Relaxed structures: NiMnSb

The amount of Ge in NiMnSb was varied, by putting it in place of one Sb atom in cells of 24 and 12 atoms. In each cell the atoms and the lattice relaxed.

Ge substituting for Sb in NiMnSb (F-43m), 12.5% Ge, spin-polarized, relaxed in PBEsol (VASP):
{"group": "F-43m", "cell": {"a": 11.56}, "sites": [["Ge", "4d", 0.25, 0.25, 0.75], ["Mn", "4a", 0, 0, 0], ["Mn", "4b", 0, 0, 0.5], ["Mn", "24g", 0.0049, 0.25, 0.75], ["Ni", "16e", 0.125, 0.125, 0.125], ["Ni", "16e", 0.1278, 0.1278, 0.6278], ["Sb", "4c", 0.25, 0.25, 0.25], ["Sb", "24f", 0, 0, 0.2503]]}

Ge substituting for Sb in NiMnSb (F-43m), 25% Ge, spin-polarized, relaxed in PBEsol (VASP):
{"group": "P-43m", "cell": {"a": 5.74}, "sites": [["Ge", "1a", 0, 0, 0], ["Mn", "1b", 0.5, 0.5, 0.5], ["Mn", "3d", 0, 0, 0.5], ["Ni", "4e", 0.2438, 0.2438, 0.7562], ["Sb", "3c", 0, 0.5, 0.5]]}

Ge substituting for Sb in NiMnSb (F-43m), 25% Ge, spin-polarized, relaxed in r2SCAN (VASP):
{"group": "P-43m", "cell": {"a": 5.817}, "sites": [["Ge", "1a", 0, 0, 0], ["Mn", "1b", 0.5, 0.5, 0.5], ["Mn", "3d", 0, 0, 0.5], ["Ni", "4e", 0.2441, 0.2441, 0.7559], ["Sb", "3c", 0, 0.5, 0.5]]}
